Relaxed structures: BiSb3O8

Biaxial strain was applied to BiSb3O8 in the (001) plane. Positive strain is tensile. Indices refer to the conventional cell of the ordered crystal (C2). The atoms and the rest of the lattice relaxed, so that the only stress is the imposed one.

BiSb3O8 (C2), relaxed in MS1 (VASP):
{"group": "C2", "cell": {"a": 12.099, "b": 4.912, "c": 5.511, "beta": 103.85}, "sites": [["Bi", "2b", 0, 0.7506, 0.5], ["O", "4c", 0.0948, 0.0891, 0.7188], ["O", "4c", 0.0956, 0.9137, 0.2104], ["O", "4c", 0.1878, 0.473, 0.4424], ["O", "4c", 0.1885, 0.5448, 0.9344], ["Sb", "2a", 0, 0.2042, 0], ["Sb", "4c", 0.249, 0.252, 0.7526]]}

BiSb3O8 (C2), +1% biaxial strain in the (001) plane, relaxed in r2SCAN (our DFT code):
{"group": "C2", "cell": {"a": 12.19, "b": 4.936, "c": 5.417, "beta": 104.88}, "sites": [["Bi", "2b", 0, 0.7545, 0.5], ["O", "4c", 0.095, 0.0924, 0.7175], ["O", "4c", 0.0956, 0.9101, 0.2101], ["O", "4c", 0.1903, 0.4615, 0.4309], ["O", "4c", 0.1913, 0.556, 0.923], ["Sb", "2a", 0, 0.2014, 0], ["Sb", "4c", 0.2489, 0.252, 0.752]]}

BiSb3O8 (C2), +1% biaxial strain in the (001) plane, relaxed in PBEsol (our DFT code):
{"group": "C2", "cell": {"a": 12.137, "b": 4.948, "c": 5.411, "beta": 105.51}, "sites": [["Bi", "2b", 0, 0.749, 0.5], ["O", "4c", 0.0945, 0.0926, 0.7188], ["O", "4c", 0.0953, 0.9108, 0.2127], ["O", "4c", 0.1867, 0.4578, 0.4248], ["O", "4c", 0.1876, 0.5586, 0.9174], ["Sb", "2a", 0, 0.2078, 0], ["Sb", "4c", 0.249, 0.2519, 0.752]]}

BiSb3O8 (C2), +1% biaxial strain in the (001) plane, relaxed in MS1 (VASP):
{"group": "C2", "cell": {"a": 12.22, "b": 4.961, "c": 5.47, "beta": 104.32}, "sites": [["Bi", "2b", 0, 0.7545, 0.5], ["O", "4c", 0.0951, 0.0908, 0.7188], ["O", "4c", 0.0957, 0.9117, 0.2104], ["O", "4c", 0.1887, 0.4695, 0.438], ["O", "4c", 0.1896, 0.5482, 0.9302], ["Sb", "2a", 0, 0.2009, 0], ["Sb", "4c", 0.2489, 0.2521, 0.7523]]}

BiSb3O8 (C2), +2% biaxial strain in the (001) plane, relaxed in r2SCAN (our DFT code):
{"group": "C2", "cell": {"a": 12.31, "b": 4.985, "c": 5.384, "beta": 105.22}, "sites": [["Bi", "2b", 0, 0.7586, 0.5], ["O", "4c", 0.0952, 0.0937, 0.7173], ["O", "4c", 0.0957, 0.9086, 0.2097], ["O", "4c", 0.1913, 0.4599, 0.4283], ["O", "4c", 0.1922, 0.557, 0.921], ["Sb", "2a", 0, 0.1984, 0], ["Sb", "4c", 0.2488, 0.2522, 0.7517]]}

BiSb3O8 (C2), +2% biaxial strain in the (001) plane, relaxed in PBEsol (our DFT code):
{"group": "C2", "cell": {"a": 12.256, "b": 4.997, "c": 5.374, "beta": 105.93}, "sites": [["Bi", "2b", 0, 0.753, 0.5], ["O", "4c", 0.0948, 0.0939, 0.7189], ["O", "4c", 0.0956, 0.9091, 0.2127], ["O", "4c", 0.1876, 0.4557, 0.4214], ["O", "4c", 0.1885, 0.5604, 0.9144], ["Sb", "2a", 0, 0.2047, 0], ["Sb", "4c", 0.2489, 0.252, 0.7517]]}

BiSb3O8 (C2), +2% biaxial strain in the (001) plane, relaxed in MS1 (VASP):
{"group": "C2", "cell": {"a": 12.339, "b": 5.01, "c": 5.433, "beta": 104.82}, "sites": [["Bi", "2b", 0, 0.7586, 0.5], ["O", "4c", 0.0952, 0.0926, 0.7187], ["O", "4c", 0.0958, 0.9096, 0.2103], ["O", "4c", 0.1898, 0.4656, 0.4333], ["O", "4c", 0.1907, 0.5518, 0.9258], ["Sb", "2a", 0, 0.1978, 0], ["Sb", "4c", 0.2488, 0.2523, 0.752]]}

BiSb3O8 (C2), +3% biaxial strain in the (001) plane, relaxed in r2SCAN (our DFT code):
{"group": "C2", "cell": {"a": 12.431, "b": 5.034, "c": 5.353, "beta": 105.54}, "sites": [["Bi", "2b", 0, 0.7629, 0.5], ["O", "4c", 0.0955, 0.0951, 0.717], ["O", "4c", 0.0958, 0.9071, 0.2093], ["O", "4c", 0.1925, 0.4583, 0.4259], ["O", "4c", 0.1931, 0.5581, 0.919], ["Sb", "2a", 0, 0.1954, 0], ["Sb", "4c", 0.2487, 0.2523, 0.7515]]}

BiSb3O8 (C2), +3% biaxial strain in the (001) plane, relaxed in PBEsol (our DFT code):
{"group": "C2", "cell": {"a": 12.377, "b": 5.046, "c": 5.339, "beta": 106.32}, "sites": [["Bi", "2b", 0, 0.7572, 0.5], ["O", "4c", 0.0951, 0.0954, 0.7188], ["O", "4c", 0.0957, 0.9075, 0.2124], ["O", "4c", 0.1887, 0.4535, 0.4182], ["O", "4c", 0.1894, 0.5621, 0.9117], ["Sb", "2a", 0, 0.2015, 0], ["Sb", "4c", 0.2488, 0.2521, 0.7515]]}

BiSb3O8 (C2), +3% biaxial strain in the (001) plane, relaxed in MS1 (VASP):
{"group": "C2", "cell": {"a": 12.461, "b": 5.059, "c": 5.397, "beta": 105.25}, "sites": [["Bi", "2b", 0, 0.7629, 0.5], ["O", "4c", 0.0954, 0.0945, 0.7185], ["O", "4c", 0.0958, 0.9076, 0.2099], ["O", "4c", 0.191, 0.4623, 0.4294], ["O", "4c", 0.1918, 0.5545, 0.9222], ["Sb", "2a", 0, 0.1947, 0], ["Sb", "4c", 0.2487, 0.2523, 0.7518]]}

BiSb3O8 (C2), +3% biaxial strain in the (001) plane, other dimensions held, relaxed in r2SCAN (our DFT code) (doubtful: two programs disagree under PBEsol):
{"group": "C2", "cell": {"a": 12.432, "b": 5.034, "c": 5.463, "beta": 104.98}, "sites": [["Bi", "2b", 0, 0.7669, 0.5], ["O", "4c", 0.0955, 0.094, 0.7166], ["O", "4c", 0.0956, 0.9071, 0.208], ["O", "4c", 0.1928, 0.4695, 0.4382], ["O", "4c", 0.1936, 0.5478, 0.9308], ["Sb", "2a", 0, 0.1918, 0], ["Sb", "4c", 0.2488, 0.2522, 0.7518]]}

BiSb3O8 (C2), +3% biaxial strain in the (001) plane, other dimensions held, relaxed in PBEsol (our DFT code) (doubtful: two programs disagree under PBEsol):
{"group": "C2", "cell": {"a": 12.378, "b": 5.046, "c": 5.462, "beta": 105.54}, "sites": [["Bi", "2b", 0, 0.7618, 0.5], ["O", "4c", 0.0952, 0.0936, 0.7183], ["O", "4c", 0.0955, 0.9081, 0.211], ["O", "4c", 0.1889, 0.4668, 0.4333], ["O", "4c", 0.1897, 0.5498, 0.9261], ["Sb", "2a", 0, 0.1973, 0], ["Sb", "4c", 0.2488, 0.2521, 0.7518]]}

BiSb3O8 (C2), +3% biaxial strain in the (001) plane, other dimensions held, relaxed in MS1 (VASP):
{"group": "C2", "cell": {"a": 12.463, "b": 5.059, "c": 5.523, "beta": 104.23}, "sites": [["Bi", "2b", 0, 0.7675, 0.5], ["O", "4c", 0.0956, 0.0924, 0.7177], ["O", "4c", 0.0958, 0.9086, 0.2081], ["O", "4c", 0.1912, 0.4815, 0.449], ["O", "4c", 0.1918, 0.5361, 0.9416], ["Sb", "2a", 0, 0.1906, 0], ["Sb", "4c", 0.2488, 0.2524, 0.7522]]}
